Relaxed structures: MgIrO4

In MgIrO4, one O atom in 16 (next to 2 Ir and 1 Mg) was replaced by P or S. All runs used one cell of 24 atoms, in which the atoms and the lattice relaxed.

MgIrO4 (Pnc2), relaxed in r2SCAN:
{"group": "Pnc2", "cell": {"a": 5.168, "b": 4.455, "c": 5.51}, "sites": [["Ir", "2b", 0.5, 0, 0.2946], ["Mg", "2a", 0, 0, 0.0006], ["O", "4c", 0.1888, 0.2161, 0.2822], ["O", "4c", 0.3448, 0.7455, 0.5396]]}

MgIrO4 (Pnc2), relaxed in PBEsol:
{"group": "Pnc2", "cell": {"a": 5.189, "b": 4.446, "c": 5.495}, "sites": [["Ir", "2b", 0.5, 0, 0.2942], ["Mg", "2a", 0, 0, 0.0006], ["O", "4c", 0.1895, 0.2163, 0.2823], ["O", "4c", 0.3454, 0.7461, 0.5398]]}

MgIrO4 (Pnc2), relaxed in HSE06:
{"group": "Pnc2", "cell": {"a": 5.138, "b": 4.469, "c": 5.494}, "sites": [["Ir", "2b", 0.5, 0, 0.2958], ["Mg", "2a", 0, 0, 0.9994], ["O", "4c", 0.1926, 0.2147, 0.2832], ["O", "4c", 0.3466, 0.7437, 0.5386]]}

P substituting for O (next to 2 Ir and 1 Mg) in MgIrO4 (Pnc2), 1 in 16, relaxed in r2SCAN:
24
Lattice="-5.1086 4.3799 -0.0002 5.2987 4.6028 -0.1265 -0.0274 -4.4117 -5.5809" pbc="T T T"
O 3.631 1.252 -5.577
Mg 0.144 4.488 -5.583
O -1.76 1.071 -5.451
O 1.849 -0.958 -5.449
O -3.353 -1.221 -5.205
O 0.996 1.241 -4.248
Ir 2.625 0.241 -4.139
O -0.878 3.612 -4.092
O -4.141 0.942 -4.049
O -0.862 -0.922 -3.943
Ir -2.52 -0.027 -3.918
Mg 0.006 2.358 -2.877
Mg 0.087 6.557 -2.887
O -1.819 1.257 -2.686
O 3.456 1.352 -2.718
O 1.94 3.473 -2.607
P -3.385 3.916 -2.286
O 1.088 0.739 -1.505
O 4.388 3.266 -1.292
O 1.135 5.714 -1.298
Ir 2.735 2.359 -1.214
O -0.856 3.112 -1.223
Ir -2.612 2.194 -1.135
Mg 0.049 4.444 -0.069

P substituting for O (next to 2 Ir and 1 Mg) in MgIrO4 (Pnc2), 1 in 16, relaxed in PBEsol:
24
Lattice="-5.1288 4.3654 -0.0017 5.2984 4.5627 -0.1245 -0.0191 -4.3852 -5.5779" pbc="T T T"
Mg 0.019 0.036 -5.639
O 3.634 1.24 -5.571
Mg 0.14 4.463 -5.577
O 1.851 -0.966 -5.462
O -1.77 1.07 -5.437
O -3.361 -1.203 -5.208
Ir 2.63 0.225 -4.151
O 1.009 1.238 -4.25
O -0.899 3.577 -4.094
O -4.149 0.949 -4.041
O -0.861 -0.912 -3.941
Ir -2.526 -0.019 -3.916
Mg 0.011 2.343 -2.87
Mg 0.071 6.519 -2.88
O -1.826 1.251 -2.674
O 3.458 1.311 -2.711
O 1.942 3.442 -2.613
P -3.432 3.897 -2.302
O 1.106 0.773 -1.497
O 4.375 3.238 -1.279
O 1.126 5.677 -1.288
Ir 2.728 2.318 -1.224
O -0.876 3.104 -1.224
Ir -2.619 2.191 -1.136

P substituting for O (next to 2 Ir and 1 Mg) in MgIrO4 (Pnc2), 1 in 16, relaxed in HSE06:
24
Lattice="-5.0547 4.3877 0.0172 5.2898 4.6653 -0.1614 -0.0217 -4.4354 -5.5687" pbc="T T T"
O 3.633 1.297 -5.567
Mg 0.169 4.548 -5.628
O 1.888 -0.935 -5.452
O -1.706 1.104 -5.456
O -3.249 -1.215 -5.192
O 1.031 1.264 -4.237
Ir 2.63 0.271 -4.128
O -0.827 3.696 -4.104
O -4.097 0.909 -4.03
O -0.833 -0.904 -3.916
Ir -2.468 -0.018 -3.879
Mg -0.007 2.383 -2.898
Mg 0.11 6.59 -2.918
O -1.816 1.299 -2.703
O 3.438 1.379 -2.704
O 1.975 3.509 -2.592
P -3.307 3.934 -2.27
O 1.075 0.713 -1.525
O 4.421 3.262 -1.328
O 1.215 5.751 -1.328
Ir 2.738 2.407 -1.218
O -0.885 3.119 -1.248
Ir -2.619 2.199 -1.099
Mg 0.055 4.435 -0.084

S substituting for O (next to 2 Ir and 1 Mg) in MgIrO4 (Pnc2), 1 in 16, relaxed in r2SCAN:
24
Lattice="-5.173 4.3258 -0.0543 5.3354 4.515 -0.0932 -0.0605 -4.329 -5.5798" pbc="T T T"
Mg 0.018 0.1 -5.643
O 3.595 1.172 -5.565
Mg 0.108 4.407 -5.586
O -1.811 1.083 -5.461
O 1.809 -0.958 -5.44
O -3.413 -1.147 -5.253
O 1.017 1.227 -4.243
Ir 2.649 0.229 -4.106
O -4.219 0.968 -4.065
O -0.938 3.521 -4.105
O -0.963 -0.925 -4.023
Ir -2.583 0.004 -3.943
Mg 0.026 2.324 -2.878
Mg 0.01 6.531 -2.917
O -1.819 1.238 -2.688
O 3.468 1.304 -2.708
O 1.918 3.402 -2.604
S -3.638 3.758 -2.414
O 1.098 0.759 -1.497
O 1.16 5.71 -1.317
Ir 2.726 2.267 -1.203
O -0.889 3.113 -1.227
O 4.343 3.231 -1.244
Ir -2.567 2.188 -1.138

S substituting for O (next to 2 Ir and 1 Mg) in MgIrO4 (Pnc2), 1 in 16, relaxed in PBEsol:
24
Lattice="-5.1968 4.306 -0.0525 5.3504 4.4831 -0.0888 -0.0575 -4.3074 -5.5723" pbc="T T T"
Mg 0.018 0.098 -5.627
O 3.599 1.155 -5.557
Mg 0.109 4.384 -5.571
O 1.814 -0.968 -5.436
O -1.823 1.075 -5.447
O -3.426 -1.141 -5.245
O 1.029 1.217 -4.235
Ir 2.659 0.211 -4.105
O -4.229 0.972 -4.055
O -0.953 3.484 -4.1
O -0.968 -0.923 -4.012
Ir -2.594 0.005 -3.939
Mg 0.03 2.305 -2.864
Mg 0.001 6.485 -2.9
O -1.83 1.23 -2.678
O 3.475 1.276 -2.7
O 1.927 3.379 -2.601
S -3.658 3.737 -2.411
O 1.12 0.786 -1.486
O 1.154 5.678 -1.309
Ir 2.73 2.241 -1.208
O -0.902 3.105 -1.226
O 4.342 3.215 -1.236
Ir -2.58 2.182 -1.139

S substituting for O (next to 2 Ir and 1 Mg) in MgIrO4 (Pnc2), 1 in 16, relaxed in HSE06:
24
Lattice="-5.1357 4.3406 -0.0399 5.3386 4.5797 -0.1186 -0.0592 -4.3611 -5.5715" pbc="T T T"
Mg 0.013 0.091 -5.599
O 3.632 1.199 -5.59
Mg 0.137 4.4 -5.617
O -1.777 1.12 -5.457
O 1.838 -0.925 -5.445
O -3.325 -1.137 -5.235
O 1.055 1.262 -4.255
O -0.952 -0.905 -4.06
Ir 2.663 0.272 -4.086
O -0.924 3.581 -4.105
O -4.237 0.887 -4.008
Ir -2.551 0.025 -3.896
Mg 5.12 2.294 -2.969
Mg 0.043 2.348 -2.904
O -1.804 1.277 -2.712
O 3.452 1.348 -2.705
O 1.949 3.424 -2.563
S -3.615 3.781 -2.416
O 1.057 0.726 -1.518
O 4.416 3.19 -1.278
O 1.321 5.786 -1.306
Ir 2.719 2.3 -1.188
O -0.943 3.14 -1.248
Ir -2.532 2.188 -1.084
